Crystal record: RbMgSb (P4/nmm)

This crystal was derived from NaMgSb (P4/nmm) by replacing Na by Rb.

Structure relaxed by r2SCAN in the program VASP. Also run on that structure: the hybrid HSE06 (VASP). Relaxed separately: PBEsol (VASP).

Computing times, on virtual CPUs of a shared Intel Xeon server
Method | k-points | One run
r2SCAN (VASP) | 5×5×3 | not given
PBEsol (VASP) | 5×5×3 | not given
rSCAN (GPAW) | 5×5×3 | 3.8 min on 2 CPUs
TASK (GPAW) | 5×5×3 | 2.1 min on 2 CPUs
HSE06 (VASP) | 3×3×2 | not given
HSE12 (VASP) | 3×3×2 | not given
One run is the wall time to compute the 6-atom cell from scratch, at fixed geometry with those k-points, plus any analysis of its bands, orbitals and charges, which differs between methods.

Spin-orbit coupling is left out of the properties listed below, though the crystal holds Sb. For the thermal conductivity, force constants were fitted to randomly displaced supercells, with k-meshes of their own, for the phonons' Boltzmann equation with three-phonon, four-phonon and isotope scattering. The crystal is perfect, ordered and at its 0 K volume, and conduction and scattering by electrons are left out. With r2SCAN or PBEsol, half of about 90 measured crystals came within a fifth and nine in ten within a factor of 2, not counting the softest and most anharmonic, for which no value is given. Where no program gave Born charges under r2SCAN, PBEsol's were used, which in eleven tests changed a value by up to 4%. A learned potential lacks long-range dipole forces, and is typically 10 to 25% from DFT.

The crystal is tetragonal (P4/nmm). Its primitive cell in extended XYZ format, in Å:
6
Lattice="4.8919 0 0 0 4.8919 0 0 0 8.5707" pbc="T T T"
Rb 2.446 0 3.021
Rb 0 2.446 5.55
Mg 0 0 0
Mg 2.446 2.446 0
Sb 2.446 0 6.956
Sb 0 2.446 1.615

Property | r2SCAN | HSE06 | PBEsol
Band gap (eV) | 1.48 | 1.64 | 1.06
Formation energy (eV/atom) | −0.731 | n/a | −0.582
Volume per atom (Å³) | 34.18 | n/a | 33.29
Mean lattice thermal conductivity at 300 K (W/(m K)) | 3.12 | n/a | n/a

In r2SCAN the gap is indirect; the valence edge is mainly Sb p; the conduction edge is mainly Mg s. TASK in the program GPAW disagrees on the band gap, giving 2.69 eV.

At 0 K, r2SCAN finds no imaginary vibration at the zone centre.